Relaxed structures: Sc5Al2N7

Biaxial strain was applied to Sc5Al2N7 in the (0001) plane. Positive strain is tensile. Indices refer to the conventional cell of the ordered crystal (R-3m). On the cubic axes of the simpler crystal in which Al and Sc aren't told apart, (0001) is of the type {111}. The atoms and the rest of the lattice relaxed, so that the only stress is the imposed one.

Sc5Al2N7 (R-3m), +0.5% biaxial strain in the (0001) plane, relaxed in PBE (VASP):
{"group": "R-3m", "cell": {"a": 3.13, "c": 53.24}, "sites": [["Al", "6c", 0, 0, 0.1448], ["N", "3b", 0, 0, 0.5], ["N", "6c", 0, 0, 0.0742], ["N", "6c", 0, 0, 0.2097], ["N", "6c", 0, 0, 0.358], ["Sc", "3a", 0, 0, 0], ["Sc", "6c", 0, 0, 0.2839], ["Sc", "6c", 0, 0, 0.4322]]}

Sc5Al2N7 (R-3m), +1% biaxial strain in the (0001) plane, relaxed in PBE (VASP):
{"group": "R-3m", "cell": {"a": 3.145, "c": 53.141}, "sites": [["Al", "6c", 0, 0, 0.1448], ["N", "3b", 0, 0, 0.5], ["N", "6c", 0, 0, 0.0741], ["N", "6c", 0, 0, 0.2097], ["N", "6c", 0, 0, 0.358], ["Sc", "3a", 0, 0, 0], ["Sc", "6c", 0, 0, 0.2839], ["Sc", "6c", 0, 0, 0.4322]]}

Sc5Al2N7 (R-3m), +1.5% biaxial strain in the (0001) plane, relaxed in PBE (VASP):
{"group": "R-3m", "cell": {"a": 3.161, "c": 53.044}, "sites": [["Al", "6c", 0, 0, 0.1447], ["N", "3b", 0, 0, 0.5], ["N", "6c", 0, 0, 0.0741], ["N", "6c", 0, 0, 0.2098], ["N", "6c", 0, 0, 0.358], ["Sc", "3a", 0, 0, 0], ["Sc", "6c", 0, 0, 0.2839], ["Sc", "6c", 0, 0, 0.4322]]}

Sc5Al2N7 (R-3m), +1.5% biaxial strain in the (0001) plane, other dimensions held, relaxed in PBE (VASP):
{"group": "R-3m", "cell": {"a": 3.161, "c": 53.338}, "sites": [["Al", "6c", 0, 0, 0.1447], ["N", "3b", 0, 0, 0.5], ["N", "6c", 0, 0, 0.0741], ["N", "6c", 0, 0, 0.2098], ["N", "6c", 0, 0, 0.358], ["Sc", "3a", 0, 0, 0], ["Sc", "6c", 0, 0, 0.2839], ["Sc", "6c", 0, 0, 0.4322]]}
